Crystal record: CaB2ZrO6 (R-3c)

This crystal was derived from BaB2HfO6 (R3c) by replacing Ba by Ca, then replacing Hf by Zr.

How was it computed?
Structure relaxed by HSE06 in our DFT code. Relaxed separately: r2SCAN (our DFT code), the hybrid HISS+SOC (our DFT code) and the machine-learned potential MACE-MPA-0.

Computing times, on virtual CPUs of a shared AMD EPYC server
Method | k-points | One run
HSE06 (our DFT code) | 5×5×5 | 59 s on 4 CPUs
r2SCAN (our DFT code) | 5×5×5 | 50 s on 1 CPU
SCAN+rVV10 (VASP) | 5×5×5 | not given
r2SCAN+rVV10 (our DFT code) | 5×5×5 | 26 s on 1 CPU
HISS+SOC (our DFT code) | 3×3×3 | 3.6 min on 4 CPUs
MACE-MPA-0 | n/a | under 1 s on 1 CPU
One run is the wall time to compute the 20-atom cell from scratch, at fixed geometry with those k-points, plus any analysis of its bands, orbitals and charges, which differs between methods. Semilocal runs correct the energies, forces and stresses of HISS+SOC (our DFT code) for a coarse k-mesh, and a single run's time leaves them out.

HISS is a doubly range-separated hybrid on PBE, with exact exchange only at middle range.

Where are the atoms?
Trigonal, R-3c (No. 167, hexagonal axes), with a = 4.909 Å, c = 32.997 Å
B 12c (0, 0, 0.1292)
O 36f (0.0324, 0.2942, 0.1288)
Ca 6a (0, 0, 1/4)
Zr 6b (0, 0, 0)

Ca has 6 O at 2.42 Å; Zr has 6 O at 2.09 Å; B has 3 O at 1.37 Å.

What is known of its stability?
At 0 K, HSE06 finds no imaginary vibration at the zone centre.

What does the calculation predict?
Property | HSE06 | r2SCAN | HISS+SOC | MACE-MPA-0
Band gap (eV) | 6.36 | 5.08 | 7.38 | n/a
Formation energy (eV/atom) | −3.044 | −3.158 | n/a | −3.071
Volume per atom (Å³) | 11.48 | 11.45 | 11.37 | 11.87
Bulk modulus (GPa) | n/a | n/a | n/a | 107
Harmonic-mean electron mass (m_e) | n/a | 2.088 | 1.808 | n/a
Harmonic-mean hole mass (m_e) | n/a | 2.25 | 2.38 | n/a
Shear modulus (GPa) | n/a | n/a | n/a | 45
Debye temperature from elasticity (K) | n/a | n/a | n/a | 524
Highest TO phonon at Γ (cm⁻¹) | 1265 | 1243 | 1297 | 1171

In HSE06 the gap is direct.